Relaxed structures from a DFT study of interstitial Si in TiO2 (P42/mnm)

They can include metastable forms and reference structures, such as a clean host or a free molecule. Learned potentials proposed many of the starting structures, and made any amorphous part.

A periodic cell (O52SiTi26, charge +4), relaxed in r2SCAN:
79
Lattice="9.1927 0 -2.9531 0 4.5963 -8.8593 4.5963 9.1927 0" pbc="T T T"
Ti 6.89 6.997 -10.382
O 10.113 8.313 -10.352
O 10.151 12.906 -10.389
O 8.253 5.492 -10.281
O 8.293 10.079 -10.327
Ti 11.515 11.401 -10.29
Si 2.305 4.597 -8.864
Ti 4.966 4.569 -8.866
Ti 9.332 4.657 -8.866
O 1.386 6.022 -8.861
O 10.616 6.046 -8.863
O 5.994 6.067 -8.862
O 3.244 7.784 -8.857
O 7.832 7.816 -8.872
Ti 4.604 9.195 -8.856
O 5.969 10.61 -8.867
O 7.826 12.368 -8.863
O 12.458 12.356 -8.887
Ti 9.237 9.153 -8.827
O 10.603 10.607 -8.836
O 1.154 3.911 -7.604
O 3.466 5.299 -7.602
O 8.324 5.495 -7.44
Ti 6.949 6.956 -7.382
O 5.552 8.343 -7.383
O 10.139 8.31 -7.376
O 3.692 10.049 -7.368
O 8.298 10.059 -7.381
Ti 6.929 11.315 -7.357
Ti 11.614 11.484 -7.391
O 5.569 3.72 -7.343
Ti 2.307 7.058 -7.329
O 12.935 10.073 -7.338
Ti 9.124 4.592 -5.959
O 5.949 6.034 -5.96
O 3.21 3.161 -5.924
O 7.814 3.202 -5.898
Ti 4.532 4.562 -5.925
O 10.584 6.026 -5.91
O 3.274 7.769 -5.9
O 7.825 7.774 -5.905
Ti 4.639 9.165 -5.897
Ti 9.289 9.201 -5.858
O 5.959 10.639 -5.905
O 10.592 10.596 -5.92
O 5.471 3.727 -4.477
O 3.679 5.479 -4.453
Ti 6.875 6.885 -4.512
O 12.839 10.079 -4.477
Ti 2.317 2.3 -4.433
Ti 6.787 2.314 -4.426
O 0.937 3.724 -4.432
O 10.11 3.736 -4.438
O 8.269 5.487 -4.44
Ti 11.458 6.842 -4.43
Ti 2.346 6.912 -4.352
O 5.539 8.318 -4.41
O 10.083 8.303 -4.377
O 8.279 10.073 -4.427
O 3.258 3.161 -2.958
O 7.802 3.191 -2.98
Ti 4.575 4.637 -2.958
Ti 9.178 4.644 -2.995
O 5.939 6.031 -2.964
O 12.41 7.735 -2.95
O 7.792 7.754 -2.953
O 1.409 1.442 -2.939
O 5.95 1.445 -2.927
O 10.575 5.982 -2.943
O 3.264 7.762 -2.902
Ti 9.082 9.135 -2.945
Ti 4.685 9.236 -2.942
Ti 13.432 9.234 -2.947
Ti 2.29 2.48 -1.508
O 5.522 3.752 -1.49
O 3.662 5.459 -1.478
Ti 6.908 6.734 -1.535
O 3.465 0.697 -1.263
O 5.748 8.501 -1.262

A periodic cell (O52SiTi26, charge +4), relaxed in r2SCAN:
79
Lattice="9.1927 0 -2.9531 0 4.5963 -8.8593 4.5963 9.1927 0" pbc="T T T"
Ti 6.676 6.858 -10.372
O 8.277 10.108 -10.406
Ti 11.445 11.488 -10.392
O 10.035 12.828 -10.34
O 8.48 5.706 -10.111
O 9.859 8.026 -10.11
Ti 4.559 4.516 -8.894
O 5.969 5.923 -8.854
O 10.599 5.955 -8.853
Si 9.173 6.869 -8.853
O 3.14 7.835 -8.857
Ti 9.122 9.505 -8.884
O 6 10.541 -8.854
O 10.6 10.549 -8.851
O 7.779 12.325 -8.852
Ti 9.234 4.213 -8.828
O 1.408 5.995 -8.847
O 7.743 7.773 -8.848
Ti 4.534 9.276 -8.847
O 12.341 12.369 -8.848
O 8.487 5.698 -7.59
O 9.868 8.017 -7.576
O 5.449 3.621 -7.393
O 3.708 5.473 -7.369
Ti 2.478 6.863 -7.414
O 5.436 8.258 -7.382
O 3.698 10.108 -7.361
O 12.903 10.094 -7.366
Ti 6.882 11.458 -7.374
O 5.463 12.833 -7.439
Ti 6.67 6.875 -7.341
O 8.283 10.081 -7.32
Ti 11.484 11.445 -7.302
O 3.148 3.188 -5.897
O 7.726 3.228 -5.917
Ti 4.614 4.454 -5.917
Ti 9.226 4.698 -5.903
O 6.007 5.896 -5.895
O 10.608 5.978 -5.899
O 7.738 7.736 -5.905
O 3.18 7.804 -5.896
Ti 9.154 9.005 -5.916
Ti 4.579 9.233 -5.871
O 10.605 10.477 -5.924
O 5.965 10.592 -5.896
Ti 6.883 2.247 -4.479
O 10.054 3.679 -4.461
O 8.288 10.029 -4.473
O 8.307 0.918 -4.418
Ti 2.346 2.217 -4.413
O 5.453 3.627 -4.413
O 3.711 5.472 -4.436
O 8.287 5.457 -4.391
Ti 2.483 6.869 -4.381
Ti 6.862 6.851 -4.399
Ti 11.453 6.879 -4.373
O 10.034 8.215 -4.424
O 5.462 8.251 -4.422
O 0.872 3.622 -4.344
O 5.997 1.311 -2.96
O 3.188 3.168 -2.954
Ti 9.102 4.454 -2.975
O 7.731 7.785 -2.952
Ti 9.105 9.162 -2.951
Ti 9.194 0.12 -2.942
O 1.416 1.348 -2.941
O 7.735 3.153 -2.948
Ti 4.578 4.561 -2.949
O 10.617 5.911 -2.928
O 5.964 5.965 -2.94
O 3.152 7.822 -2.934
O 12.327 7.842 -2.919
Ti 4.623 9.173 -2.947
O 3.683 0.881 -1.469
Ti 2.265 2.303 -1.495
O 5.444 3.659 -1.454
O 3.696 5.506 -1.485
Ti 6.803 6.911 -1.478
O 5.455 8.299 -1.419

A periodic cell (O52SiTi26, charge +4), relaxed in r2SCAN:
79
Lattice="9.1927 0 -2.9531 0 4.5963 -8.8593 4.5963 9.1927 0" pbc="T T T"
O 10.271 13.025 -10.415
O 8.116 5.498 -10.32
Ti 6.882 7.142 -10.257
O 10.107 8.278 -10.326
O 8.312 10.078 -10.272
Ti 11.496 11.329 -10.286
Ti 9.178 4.614 -8.926
Ti 4.811 4.679 -8.876
O 10.568 6.013 -8.872
O 12.424 12.353 -8.87
O 1.504 5.897 -8.838
O 5.98 6.097 -8.825
O 3.193 7.812 -8.835
O 7.819 7.836 -8.8
Ti 9.267 9.131 -8.808
Ti 4.597 9.197 -8.78
O 6.01 10.563 -8.817
O 10.577 10.591 -8.815
O 7.601 12.597 -8.841
Si 6.172 13.481 -8.841
O 0.982 3.725 -7.434
O 5.495 3.711 -7.402
O 3.718 5.519 -7.379
O 8.289 5.495 -7.419
Ti 11.483 6.878 -7.352
Ti 11.558 11.475 -7.394
Ti 2.353 6.944 -7.317
Ti 6.916 6.918 -7.294
O 5.509 8.306 -7.331
O 10.131 8.302 -7.325
O 3.677 10.034 -7.316
O 8.341 10.085 -7.347
O 12.886 10.071 -7.31
Ti 6.955 11.299 -7.262
Ti 4.503 4.56 -5.962
O 3.193 3.165 -5.881
O 7.798 3.233 -5.923
Ti 9.147 4.645 -5.94
O 5.996 6.014 -5.886
O 10.543 6.006 -5.896
O 3.211 7.779 -5.856
O 7.843 7.781 -5.85
O 5.968 10.58 -5.865
O 10.561 10.673 -5.894
Ti 4.628 9.122 -5.802
Ti 9.329 9.243 -5.815
Ti 6.838 2.523 -4.471
O 0.879 3.716 -4.452
Ti 6.903 6.875 -4.461
Ti 2.189 2.322 -4.359
O 10.089 3.697 -4.416
O 5.462 3.757 -4.417
O 3.65 5.484 -4.428
O 8.274 5.474 -4.416
Ti 11.468 6.759 -4.424
O 8.256 10.06 -4.43
O 12.704 10.09 -4.392
O 5.495 8.301 -4.332
O 10.283 8.434 -4.287
O 3.195 3.184 -2.95
Ti 4.518 4.639 -2.965
Ti 9.217 4.57 -2.962
O 1.364 1.415 -2.894
O 5.96 1.488 -2.931
O 7.775 3.249 -2.934
O 5.953 5.984 -2.94
O 10.528 5.985 -2.923
O 12.444 7.589 -2.925
O 3.218 7.741 -2.904
O 7.808 7.728 -2.908
Ti 8.939 9.198 -2.917
Ti 11.894 9.327 -2.928
Ti 4.55 9.169 -2.843
Ti 2.314 2.406 -1.467
O 5.469 3.75 -1.457
Ti 6.897 6.665 -1.517
O 3.687 0.906 -1.436
O 3.653 5.452 -1.449
O 5.569 8.313 -1.38

A periodic cell (O128SiTi64, charge +4), relaxed in r2SCAN:
193
Lattice="-9.1927 -9.1927 0 9.1927 -9.1927 0 0 -9.1927 11.8124" pbc="T T T"
O -1.32 -15.191 0.026
Ti -4.574 -13.784 0.004
Ti 4.566 -13.786 0.014
O -3.174 -12.38 -0.001
O 5.975 -12.381 0.031
O -1.377 -10.569 0.004
Ti -9.183 -9.206 0.009
O -5.947 -6.036 0.027
O -1.398 -6.014 0.005
O 3.209 -5.979 0.004
Ti -0.025 -4.606 0.011
O 1.423 -3.213 0.005
Ti 2.296 -16.244 1.435
O -0.882 -12.893 1.45
Ti 6.932 -11.41 1.418
Ti 2.311 -11.268 1.403
Ti -2.305 -7.07 1.373
O -0.899 -17.505 1.474
Ti -2.273 -16.089 1.46
O -3.662 -14.684 1.474
O -5.467 -12.883 1.479
O 3.531 -12.894 1.487
Ti -6.863 -11.492 1.463
Ti -2.293 -11.47 1.475
O -8.274 -10.102 1.471
O -3.669 -10.093 1.471
O 5.518 -10.083 1.484
O 0.895 -10.036 1.464
O -5.498 -8.354 1.463
O -0.875 -8.256 1.491
O 3.726 -8.272 1.47
Ti 2.325 -6.89 1.483
O -3.64 -5.469 1.54
O 0.877 -5.515 1.5
O -0.871 -3.668 1.464
O 1.116 -14.553 1.589
Ti -4.566 -13.79 2.95
Ti 0.114 -4.526 2.947
Ti -0.007 -18.412 2.955
O -3.17 -16.968 2.954
O 1.363 -17.011 2.953
O 3.271 -15.4 2.953
O -1.349 -15.2 2.954
Si 6.128 -14.087 2.951
Ti -0.173 -13.755 2.954
Ti 2.722 -13.671 2.954
O 6.106 -12.48 2.952
O -7.763 -12.383 2.956
O -3.16 -12.389 2.953
O 1.387 -12.302 2.953
O -5.967 -10.603 2.954
O -1.366 -10.58 2.954
O 7.789 -10.584 2.953
O 3.203 -10.525 2.952
Ti -4.571 -9.22 2.95
Ti 0.015 -9.177 2.954
Ti 4.652 -9.144 2.959
O -3.172 -7.812 2.954
O 1.429 -7.801 2.954
O 3.211 -5.98 2.954
O -1.621 -5.753 2.953
O 1.114 -14.551 4.315
O 0.919 -19.294 4.436
O -0.899 -17.505 4.433
O 3.696 -17.548 4.444
O -3.662 -14.683 4.431
O 5.553 -14.66 4.363
O -5.467 -12.883 4.426
O 3.532 -12.892 4.42
O 8.322 -12.859 4.443
Ti -6.858 -11.487 4.447
Ti -2.293 -11.472 4.435
O -3.668 -10.094 4.434
O 5.518 -10.084 4.424
O 0.896 -10.038 4.443
O -0.874 -8.256 4.416
O 3.726 -8.273 4.439
Ti 2.322 -6.887 4.428
O 0.876 -5.516 4.405
Ti 2.308 -16.25 4.471
Ti -2.266 -16.082 4.457
O -0.883 -12.895 4.456
Ti 6.945 -11.419 4.492
Ti 2.322 -11.26 4.496
Ti -2.293 -7.06 4.54
O -1.381 -19.786 5.931
Ti 0.013 -18.393 5.899
Ti -4.544 -18.33 5.92
O -3.166 -16.963 5.91
O 1.381 -16.978 5.929
O 5.981 -16.993 5.937
O -5.985 -15.171 5.903
O -1.32 -15.191 5.884
O 3.247 -15.227 5.878
Ti -4.573 -13.783 5.897
Ti 4.576 -13.779 5.888
Ti 0.14 -13.749 5.909
O -7.769 -12.405 5.903
O -3.174 -12.38 5.908
O 5.977 -12.381 5.874
O 1.396 -12.308 5.914
O -5.972 -10.608 5.916
O -1.376 -10.57 5.904
O 3.236 -10.545 5.943
O 1.411 -7.783 5.909
O -1.397 -6.012 5.904
Ti -0.011 -4.603 5.894
Ti -4.589 -9.26 5.95
Ti 0.012 -9.168 5.99
O 5.501 -14.668 7.344
O 3.706 -12.89 7.348
O -0.895 -22.09 7.383
Ti -2.312 -20.709 7.419
Ti 2.303 -20.705 7.38
O -3.67 -19.275 7.38
O 0.919 -19.286 7.376
O -5.469 -17.468 7.381
O -0.889 -17.483 7.378
O 3.713 -17.497 7.381
Ti -6.895 -16.075 7.37
Ti 2.356 -16.072 7.412
Ti -2.243 -16.042 7.362
Ti 6.901 -16.041 7.437
O -8.279 -14.68 7.389
O -3.667 -14.676 7.384
O 0.955 -14.665 7.376
O -5.478 -12.891 7.393
O -0.856 -12.89 7.36
Ti -2.236 -11.5 7.369
Ti 2.331 -11.48 7.425
O -3.668 -10.094 7.396
O 0.918 -10.066 7.393
O -0.896 -8.278 7.4
Ti -4.564 -18.368 8.845
Ti 0.018 -18.375 8.819
O -3.179 -16.96 8.848
Ti -4.579 -13.786 8.846
Ti 0.024 -22.966 8.851
O -3.182 -21.589 8.868
O 1.413 -21.573 8.862
O -1.378 -19.794 8.85
O 3.22 -19.782 8.853
Ti 4.627 -18.369 8.874
O -7.776 -16.974 8.867
O 1.419 -16.974 8.852
O 6.015 -16.96 8.873
O -5.964 -15.183 8.859
O -1.376 -15.166 8.853
O 3.229 -15.182 8.859
O 7.817 -15.166 8.868
Ti 0.025 -13.772 8.866
Ti 4.616 -13.788 8.869
O -3.183 -12.396 8.851
O 1.414 -12.382 8.856
O -1.379 -10.601 8.869
O 3.22 -10.591 8.868
Ti 0.011 -9.187 8.901
O 0.954 -23.858 10.343
Ti 2.323 -20.674 10.295
O -3.669 -19.286 10.325
O 0.918 -19.258 10.328
O 5.521 -19.273 10.34
O -5.483 -17.499 10.337
O -0.896 -17.469 10.318
O 3.724 -17.467 10.339
O 8.302 -17.484 10.342
Ti -6.843 -16.073 10.305
Ti -2.292 -16.038 10.287
O 0.914 -14.68 10.33
O 5.527 -14.676 10.334
O -0.897 -12.896 10.336
O 3.716 -12.891 10.325
Ti -2.324 -11.516 10.306
Ti 2.298 -11.518 10.342
O 0.917 -10.095 10.343
O -0.856 -22.081 10.36
O 3.702 -22.084 10.369
Ti -2.244 -20.686 10.355
Ti 2.295 -16.071 10.35
Ti 6.95 -16.047 10.361
O -3.693 -14.667 10.373
Ti 0.01 -18.356 11.731
O 1.379 -26.174 11.789
Ti 0.12 -22.949 11.807
O 1.395 -21.5 11.805
O -5.976 -19.803 11.805
O 3.234 -19.738 11.778
Ti -4.603 -18.452 11.768
Ti 4.639 -18.327 11.801
O -3.214 -16.995 11.781
O 1.411 -16.974 11.811
O 6.027 -16.963 11.811
O -1.384 -10.596 11.789

A periodic cell (O128SiTi64, charge +4), relaxed in r2SCAN:
193
Lattice="-9.1927 -9.1927 0 9.1927 -9.1927 0 0 -9.1927 11.8124" pbc="T T T"
Ti 0.001 -18.381 0.015
O -1.418 -15.113 0.032
O 1.434 -12.375 0.007
O -6.001 -10.578 0.002
O -1.433 -10.604 0.007
Ti 4.631 -9.157 0.005
O 1.42 -7.866 0.031
O -3.208 -7.796 0
O -5.985 -5.993 0
Ti -0.007 -4.601 0.016
Ti 4.559 -4.627 0.003
O -3.192 -3.21 0.002
O 1.397 -3.199 0.002
O -1.398 -1.399 0.002
Ti -2.328 -16.091 1.43
O 0.896 -14.713 1.418
Ti -2.482 -11.506 1.424
Ti 2.48 -11.475 1.422
O -0.895 -8.267 1.419
Ti 2.318 -6.883 1.43
O -0.899 -17.467 1.471
Ti 2.33 -16.12 1.465
O -3.727 -14.715 1.48
O -5.495 -12.887 1.465
O 3.716 -12.879 1.475
Ti -6.9 -11.491 1.483
Ti 6.9 -11.492 1.485
O -8.295 -10.084 1.482
O -3.717 -10.102 1.476
O 5.495 -10.095 1.464
O -5.492 -8.291 1.479
O 3.726 -8.267 1.48
Ti -2.338 -6.858 1.467
O -3.701 -5.497 1.479
O 0.898 -5.515 1.472
O -0.898 -3.706 1.483
O -0.703 -12.643 1.691
O 0.704 -10.341 1.699
Ti -0.01 -18.373 2.947
Ti -4.612 -9.171 2.95
Ti 4.643 -9.148 2.95
Ti -0.055 -8.857 2.95
O -3.179 -16.992 2.951
O 1.385 -16.958 2.951
O -1.43 -15.175 2.952
O 3.189 -15.173 2.952
Ti 0.057 -14.128 2.952
Ti -4.645 -13.832 2.953
Ti 4.613 -13.812 2.955
O -7.789 -12.397 2.951
O -3.206 -12.419 2.951
O 1.424 -12.414 2.954
O 5.994 -12.395 2.952
Si 0 -11.492 2.952
O -5.994 -10.587 2.951
O -1.423 -10.57 2.954
O 3.206 -10.565 2.954
O 7.789 -10.585 2.953
O -3.189 -7.81 2.952
O 1.431 -7.808 2.952
O -1.385 -6.024 2.953
O 3.179 -5.99 2.952
Ti 0.009 -4.606 2.955
O -0.703 -12.646 4.212
O 0.704 -10.34 4.218
O 0.898 -19.276 4.42
O -0.898 -17.467 4.432
O 3.701 -17.485 4.425
Ti 2.337 -16.125 4.438
O -3.727 -14.715 4.424
O 5.493 -14.692 4.425
O -5.496 -12.887 4.44
O 3.718 -12.881 4.429
O 8.294 -12.898 4.422
Ti -6.901 -11.488 4.419
Ti 6.899 -11.49 4.42
O -3.717 -10.103 4.429
O 5.495 -10.095 4.439
O 3.727 -8.268 4.425
Ti -2.326 -6.864 4.439
O 0.899 -5.515 4.432
Ti -2.32 -16.096 4.474
O 0.893 -14.716 4.487
Ti -2.482 -11.505 4.482
Ti 2.484 -11.479 4.481
O -0.895 -8.271 4.485
Ti 2.325 -6.889 4.474
O -1.397 -19.783 5.902
O 3.191 -19.772 5.902
Ti -4.561 -18.355 5.899
Ti 0.006 -18.381 5.883
O -3.181 -16.978 5.922
O 1.414 -16.993 5.911
O 5.985 -16.99 5.903
O -6.014 -15.199 5.924
O 3.208 -15.186 5.903
O 7.78 -15.182 5.91
O -1.421 -15.115 5.873
Ti -4.63 -13.825 5.899
Ti 0.049 -13.695 5.949
O -3.174 -12.453 5.913
O -7.795 -12.39 5.902
O 1.434 -12.38 5.899
O 6.002 -12.404 5.902
O -1.435 -10.607 5.898
O 3.173 -10.531 5.912
Ti -0.039 -9.293 5.946
O 1.418 -7.87 5.873
Ti -0.001 -4.6 5.887
Ti 4.575 -18.374 5.959
Ti 4.623 -13.807 5.958
O 0.898 -14.658 7.348
O -0.898 -8.329 7.346
O -0.891 -22.079 7.384
Ti -2.296 -20.694 7.353
Ti 2.298 -20.675 7.354
O -3.699 -19.29 7.37
O 0.891 -19.288 7.384
O -5.488 -17.478 7.389
O -0.891 -17.468 7.374
O 3.701 -17.475 7.392
Ti -6.935 -16.146 7.398
Ti 2.303 -16.063 7.372
Ti 6.892 -16.116 7.372
Ti -2.255 -16.034 7.393
O -8.3 -14.707 7.375
O -3.706 -14.699 7.388
O 5.492 -14.701 7.394
O -5.494 -12.886 7.371
O -0.886 -12.868 7.386
O 3.705 -12.883 7.375
Ti -2.3 -11.488 7.435
Ti 2.304 -11.496 7.438
O -3.704 -10.101 7.376
O 0.885 -10.118 7.386
Ti 0.011 -22.984 8.819
Ti -4.574 -18.377 8.828
Ti -0.007 -18.384 8.816
O -3.177 -16.988 8.848
O 1.381 -16.988 8.846
O -6.018 -15.187 8.849
O 7.813 -15.188 8.845
Ti -4.617 -13.796 8.828
O -3.2 -21.589 8.853
O 1.41 -21.589 8.852
O -1.411 -19.777 8.852
O 3.198 -19.778 8.853
Ti 4.614 -18.377 8.889
O -7.813 -16.989 8.871
O 6.017 -16.988 8.867
O -1.382 -15.187 8.87
O 3.176 -15.186 8.868
Ti 0.006 -13.791 8.894
Ti 4.573 -13.799 8.887
O -3.2 -12.397 8.864
O 1.411 -12.399 8.864
O -1.411 -10.586 8.865
O 3.2 -10.586 8.864
Ti -0.013 -9.191 8.894
O -0.885 -22.058 10.331
O 3.702 -22.073 10.34
Ti -2.303 -20.681 10.279
Ti 2.296 -20.683 10.281
O -3.704 -19.293 10.341
O 0.885 -19.306 10.33
O 5.493 -19.289 10.345
O -5.492 -17.475 10.323
O 3.705 -17.477 10.328
O 8.3 -17.468 10.341
Ti -6.891 -16.064 10.345
Ti -2.309 -16.105 10.344
Ti 2.253 -16.141 10.323
Ti 6.935 -16.029 10.319
O -3.703 -14.7 10.325
O 0.89 -14.707 10.341
O 5.488 -14.697 10.328
O -0.891 -12.887 10.332
O 3.7 -12.885 10.346
O 0.89 -10.096 10.331
O 0.899 -23.848 10.369
O -0.9 -17.517 10.368
Ti -2.299 -11.5 10.362
Ti 2.294 -11.48 10.363
Ti 0.043 -22.887 11.767
O -3.172 -21.645 11.806
O 3.173 -19.722 11.804
Ti -0.055 -18.473 11.761
Ti -4.621 -18.37 11.759
O -7.78 -16.993 11.806
O 6.013 -16.976 11.793
O -1.415 -15.182 11.806
O 3.18 -15.197 11.794
Ti -4.579 -13.797 11.759

A periodic cell (O52SiTi26, charge +4), relaxed in r2SCAN:
79
Lattice="9.1927 0 -2.9531 0 4.5963 -8.8593 4.5963 9.1927 0" pbc="T T T"
Ti 6.798 6.829 -10.366
O 8.252 10.154 -10.402
Ti 11.483 11.554 -10.413
O 8.285 5.49 -10.272
O 10.061 8.37 -10.28
O 10.071 12.919 -10.319
Ti 9.158 9.546 -8.953
Ti 9.222 4.308 -8.933
O 3.178 7.846 -8.851
Ti 4.526 9.311 -8.87
O 5.983 10.617 -8.863
O 7.794 12.382 -8.861
Ti 4.519 4.571 -8.828
O 5.954 6.025 -8.846
O 1.371 6.071 -8.841
O 10.42 6.116 -8.824
O 7.934 7.737 -8.811
O 10.589 10.659 -8.847
O 12.37 12.4 -8.848
Si 9.181 6.929 -8.138
O 5.479 3.729 -7.383
O 3.654 5.526 -7.351
O 8.379 5.698 -7.422
Ti 2.356 6.975 -7.434
O 9.993 8.15 -7.427
O 5.44 8.358 -7.385
O 8.28 10.121 -7.369
O 12.878 10.14 -7.365
O 3.67 10.157 -7.379
Ti 6.877 11.462 -7.385
O 5.51 12.9 -7.446
Ti 6.552 6.926 -7.298
Ti 11.472 11.509 -7.331
O 3.184 3.214 -5.911
O 7.774 3.268 -5.92
Ti 4.576 4.53 -5.898
O 5.952 5.992 -5.855
O 10.632 6.029 -5.947
O 3.193 7.836 -5.91
O 7.732 7.822 -5.936
Ti 4.572 9.312 -5.87
O 10.583 10.59 -5.918
O 5.966 10.653 -5.903
Ti 9.26 4.622 -5.84
Ti 9.101 9.224 -5.834
Ti 6.908 2.329 -4.465
O 8.295 0.965 -4.443
Ti 2.335 2.366 -4.4
O 0.901 3.72 -4.415
O 5.49 3.69 -4.422
O 10.099 3.733 -4.435
O 3.72 5.485 -4.422
O 8.309 5.533 -4.439
Ti 2.621 6.943 -4.353
Ti 6.963 6.901 -4.413
Ti 11.411 6.892 -4.42
O 5.468 8.336 -4.437
O 10.045 8.298 -4.44
O 8.278 10.11 -4.426
Ti 9.116 0.143 -2.963
O 5.993 1.4 -2.952
O 5.98 6.03 -2.96
O 12.357 7.85 -2.965
Ti 4.672 9.236 -2.969
O 1.407 1.442 -2.95
O 3.21 3.216 -2.943
O 7.786 3.192 -2.934
Ti 9.167 4.512 -2.931
Ti 4.679 4.576 -2.907
O 10.59 6.018 -2.949
O 7.764 7.841 -2.949
O 3.219 7.857 -2.9
Ti 9.185 9.168 -2.915
O 3.683 0.92 -1.468
Ti 2.324 2.27 -1.487
O 3.697 5.522 -1.497
Ti 6.781 6.985 -1.486
O 5.485 8.36 -1.454
O 5.522 3.719 -1.433

A periodic cell (O128SiTi64, charge +4), relaxed in r2SCAN:
193
Lattice="-9.1927 -9.1927 0 9.1927 -9.1927 0 0 -9.1927 11.8124" pbc="T T T"
O -1.409 -15.186 0.007
O 1.372 -12.354 0.012
O 5.971 -12.387 0.012
O -5.977 -10.589 0.013
O -1.38 -10.623 0.012
O 7.784 -10.592 0.006
Ti 4.597 -9.166 0.013
Ti 9.171 -9.197 0.035
O -7.786 -7.807 0
O -3.21 -7.782 0.003
O 1.402 -7.789 0.007
O -5.989 -6.001 0.003
O -1.413 -5.977 0.001
Ti 0.001 -4.587 0.037
Ti 4.589 -4.622 0.015
O 1.402 -3.193 0.007
Ti -2.336 -16.115 1.427
O 0.933 -14.718 1.416
Ti -2.359 -11.564 1.406
Ti 2.35 -11.424 1.402
O -0.939 -8.259 1.416
Ti 2.32 -6.858 1.426
O -0.913 -17.481 1.482
Ti 2.331 -16.158 1.466
O -3.7 -14.696 1.484
O -5.49 -12.891 1.479
O -0.896 -12.94 1.52
O 3.644 -12.878 1.498
Ti -6.895 -11.495 1.492
Ti 6.876 -11.485 1.494
O -8.297 -10.09 1.487
O -3.651 -10.098 1.498
O 5.483 -10.085 1.478
O 0.887 -10.037 1.521
O -5.484 -8.309 1.468
O 3.692 -8.28 1.485
Ti -2.352 -6.823 1.466
O -3.714 -5.473 1.467
O 0.904 -5.494 1.483
O -0.903 -3.693 1.488
O 1.384 -16.97 2.948
O 3.2 -15.19 2.947
Ti 0.03 -14.105 2.856
Ti 4.589 -13.817 2.932
Ti -4.607 -9.166 2.929
Ti -0.038 -8.876 2.855
O -3.206 -7.785 2.948
O -1.392 -6.007 2.95
Ti -0.008 -18.384 2.965
O -3.204 -16.987 2.963
O -1.42 -15.214 2.958
Ti -4.637 -13.831 2.963
O -7.79 -12.391 2.96
O -3.197 -12.387 2.956
O 5.983 -12.391 2.954
O 1.228 -12.306 2.983
O -1.236 -10.674 2.985
O -5.989 -10.584 2.954
O 3.189 -10.589 2.957
O 7.783 -10.586 2.959
Ti 4.616 -9.143 2.96
O 1.411 -7.763 2.958
O 3.197 -5.99 2.963
Ti 0.001 -4.593 2.967
Si -0.004 -11.491 3.685
O 0.899 -19.275 4.427
O -0.906 -17.475 4.434
O 3.689 -17.481 4.424
Ti 2.326 -16.106 4.436
O -3.706 -14.693 4.441
O 0.895 -14.683 4.431
O 5.496 -14.688 4.425
O -5.485 -12.877 4.44
O 3.722 -12.903 4.43
O 8.287 -12.894 4.43
O -0.816 -12.717 4.399
Ti -6.89 -11.485 4.425
Ti 6.892 -11.492 4.42
O 0.809 -10.264 4.398
O -3.729 -10.074 4.43
O 5.479 -10.1 4.439
O -0.903 -8.296 4.432
O 3.699 -8.284 4.44
Ti -2.321 -6.875 4.427
O 0.9 -5.502 4.434
Ti -2.307 -16.092 4.466
Ti -2.619 -11.524 4.53
Ti 2.61 -11.452 4.529
Ti 2.307 -6.898 4.469
O -1.401 -19.781 5.901
O 3.195 -19.772 5.906
Ti 0.009 -18.386 5.899
Ti -4.523 -18.346 5.92
O -3.183 -16.969 5.921
O 1.402 -16.976 5.91
O 5.981 -16.986 5.902
O -6.018 -15.202 5.922
O 3.204 -15.184 5.903
O 7.787 -15.194 5.909
O -1.394 -15.137 5.889
Ti -4.661 -13.844 5.919
O -7.797 -12.387 5.901
O 1.448 -12.386 5.871
O 5.991 -12.398 5.907
O -1.456 -10.595 5.869
O 1.387 -7.843 5.888
Ti -0.004 -4.597 5.899
Ti 4.567 -18.344 5.959
Ti 0.076 -13.822 5.992
Ti 4.639 -13.822 5.956
O -3.233 -12.426 5.971
O 3.224 -10.552 5.97
Ti -0.084 -9.168 5.995
O -0.899 -22.086 7.381
Ti -2.291 -20.692 7.356
Ti 2.296 -20.673 7.353
O -3.684 -19.271 7.387
O 0.893 -19.275 7.382
O -5.49 -17.476 7.386
O -0.901 -17.462 7.373
O 3.692 -17.478 7.399
Ti -6.919 -16.132 7.42
Ti -2.274 -16.051 7.42
Ti 2.327 -16.087 7.378
Ti 6.87 -16.08 7.376
O -8.297 -14.707 7.375
O -3.709 -14.696 7.385
O 0.916 -14.674 7.395
O 5.495 -14.694 7.399
O -5.515 -12.898 7.386
O -0.871 -12.866 7.373
O 3.696 -12.894 7.38
Ti -2.242 -11.468 7.437
Ti 2.243 -11.528 7.435
O -3.702 -10.084 7.379
O 0.865 -10.114 7.374
O -0.921 -8.306 7.393
Ti 0.02 -23.009 8.83
Ti -4.617 -18.374 8.846
Ti -0.019 -18.35 8.831
O 1.388 -16.976 8.847
O 7.797 -15.194 8.847
Ti -4.587 -13.791 8.844
O -3.199 -21.577 8.857
O 1.387 -21.583 8.85
O -1.395 -19.778 8.851
O 3.193 -19.786 8.858
Ti 4.618 -18.41 8.889
O -7.801 -17.004 8.869
O -3.192 -16.972 8.855
O 5.994 -16.989 8.864
O -6.008 -15.198 8.855
O -1.397 -15.166 8.868
O 3.193 -15.182 8.865
Ti -0.019 -13.776 8.929
Ti 4.563 -13.768 8.892
O -3.197 -12.389 8.859
O 1.398 -12.392 8.883
O -1.405 -10.587 8.882
O 3.191 -10.588 8.86
Ti 0.02 -9.208 8.927
O 0.898 -23.873 10.341
O -0.907 -22.082 10.316
O 3.674 -22.076 10.332
Ti -2.29 -20.662 10.274
Ti 2.272 -20.701 10.278
O -3.681 -19.286 10.335
O 0.9 -19.278 10.315
O -5.486 -17.492 10.345
O -0.905 -17.488 10.341
O 3.69 -17.486 10.335
O 8.293 -17.487 10.341
Ti 2.272 -16.118 10.315
Ti 6.907 -16.06 10.307
O -3.714 -14.678 10.344
O 0.892 -14.683 10.343
O 5.495 -14.685 10.336
O 5.486 -19.29 10.353
Ti -6.893 -16.062 10.357
Ti -2.303 -16.105 10.355
O -0.905 -12.88 10.35
O 3.7 -12.881 10.352
Ti -2.324 -11.504 10.373
Ti 2.322 -11.472 10.373
O 0.898 -10.098 10.351
Ti 4.557 -22.961 11.775
Ti -0.043 -22.912 11.77
O -3.19 -21.599 11.805
O 3.181 -19.764 11.806
Ti 0.018 -18.461 11.774
Ti -4.564 -18.404 11.779
O 5.984 -16.986 11.801
O 3.2 -15.183 11.801
